Relaxed structures: CoPt4Zn

Films of CoPt4Zn with (110) faces were cut to different thicknesses. Each has the bulk's composition, and bare surfaces. The in-plane lattice was held at the bulk's, and all atoms relaxed.

CoPt4Zn (P4/mmm), spin-polarized, relaxed in PBEsol (VASP):
{"group": "P4/mmm", "cell": {"a": 2.729, "c": 11.257}, "sites": [["Co", "1a", 0, 0, 0], ["Pt", "2g", 0, 0, 0.3377], ["Pt", "2h", 0.5, 0.5, 0.155], ["Zn", "1d", 0.5, 0.5, 0.5]]}

The (110) surface of CoPt4Zn (P4/mmm), 3.9 Å film, spin-polarized, relaxed in PBEsol (VASP):
12
Lattice="11.2566 0 0 0 3.8592 0 0 0 14.9294" pbc="T T F"
Zn 5.628 0 6.267
Pt 3.916 1.93 6.543
Pt 7.34 1.93 6.543
Pt 1.876 0 6.553
Pt 9.381 0 6.553
Co 0 1.93 6.735
Co 0 0 8.194
Pt 3.916 0 8.386
Pt 7.34 0 8.386
Pt 1.876 1.93 8.376
Pt 9.381 1.93 8.376
Zn 5.628 1.93 8.662

The (110) surface of CoPt4Zn (P4/mmm), 5.8 Å film, spin-polarized, relaxed in PBEsol (VASP):
18
Lattice="11.2566 0 0 0 3.8592 0 0 0 16.8587" pbc="T T F"
Zn 5.628 0 6.332
Pt 3.804 1.93 6.537
Pt 7.453 1.93 6.537
Pt 1.764 0 6.567
Pt 9.493 0 6.567
Co 0 1.93 6.641
Co 0 0 8.429
Pt 3.873 0 8.429
Pt 7.383 0 8.429
Pt 1.781 1.93 8.429
Zn 5.628 1.93 8.429
Pt 9.475 1.93 8.429
Co 0 1.93 10.218
Pt 1.764 0 10.292
Pt 9.493 0 10.292
Pt 3.804 1.93 10.322
Pt 7.453 1.93 10.322
Zn 5.628 0 10.527

The (110) surface of CoPt4Zn (P4/mmm), 7.7 Å film, spin-polarized, relaxed in PBEsol (VASP):
24
Lattice="11.2566 0 0 0 3.8592 0 0 0 18.7881" pbc="T T F"
Zn 5.628 0 6.298
Pt 3.806 1.93 6.52
Pt 7.45 1.93 6.52
Pt 1.783 0 6.577
Pt 9.474 0 6.577
Co 0 1.93 6.706
Co 0 0 8.382
Pt 3.863 0 8.416
Pt 7.394 0 8.416
Zn 5.628 1.93 8.386
Pt 1.78 1.93 8.453
Pt 9.477 1.93 8.453
Pt 1.78 0 10.335
Pt 9.477 0 10.335
Zn 5.628 0 10.402
Co 0 1.93 10.406
Pt 3.863 1.93 10.372
Pt 7.394 1.93 10.372
Co 0 0 12.082
Pt 1.783 1.93 12.211
Pt 9.474 1.93 12.211
Pt 3.806 0 12.268
Pt 7.45 0 12.268
Zn 5.628 1.93 12.49
